Orthorhombic HgZnSe2 from first principles

The starting structure is a calculated one from the Alexandria database (agm003153656).

How was it computed?
HSE06: hybrid DFT (our DFT code), gave the structure
r2SCAN: meta-GGA DFT (our DFT code), relaxed for itself
MACE-MPA-0: machine-learned potential, relaxed for itself
r2SCAN+D4: meta-GGA DFT (our DFT code), relaxed for itself

Computing times, on virtual CPUs of a shared AMD EPYC server
Method | k-points | One run
HSE06 (our DFT code) | 3×3×4 | 1.9 min on 6 CPUs
r2SCAN (our DFT code) | 3×3×4 | 88 s on 2 CPUs
r2SCAN+D4 (our DFT code) | 3×3×4 | 83 s on 1 CPU
MACE-MPA-0 | n/a | under 1 s on 1 CPU
One run is the wall time to compute the 16-atom cell from scratch, at fixed geometry with those k-points, plus any analysis of its bands, orbitals and charges, which differs between methods.

Spin-orbit coupling is left out of the properties listed below, though the crystal holds Hg. A review of the runs doubts the band gap from PBEsol+D3(BJ) (VASP), as the result may owe much to the strain of another method's geometry.

Where are the atoms?
Orthorhombic, Pna21 (No. 33), with a = 7.239 Å, b = 8.391 Å, c = 6.872 Å
Zn 4a (0.079, 0.626, 0.003)
Se 4a (0.430, 0.113, 0.143), 4a (0.095, 0.137, 0.612)
Hg 4a (0.088, 0.125, 0.000)

Zn has 4 Se at 2.47 to 2.48 Å; Hg has 4 Se at 2.67 to 2.68 Å.

What does the calculation predict?
Property | HSE06 | r2SCAN | MACE-MPA-0 | r2SCAN+D4
Band gap (eV) | 1.01 | 0.51 | n/a | 0.54
Formation energy (eV/atom) | −0.585 | −0.540 | −0.461 | −0.532
Volume per atom (Å³) | 26.09 | 25.87 | 27.04 | 25.57
Bulk modulus (GPa) | n/a | n/a | 48 | n/a
Harmonic-mean electron mass (m_e) | n/a | 0.051 | n/a | 0.053
Harmonic-mean hole mass (m_e) | n/a | 0.15 | n/a | 0.16

In HSE06 the gap is direct. PBEsol+D3(BJ) in the program VASP disagrees on the band gap, giving 0.00 eV. PBEsol in our DFT code disagrees on the band gap, giving 0.06 eV.

What is known of its stability?
At 0 K, PBEsol in our DFT code finds no imaginary vibration at the zone centre.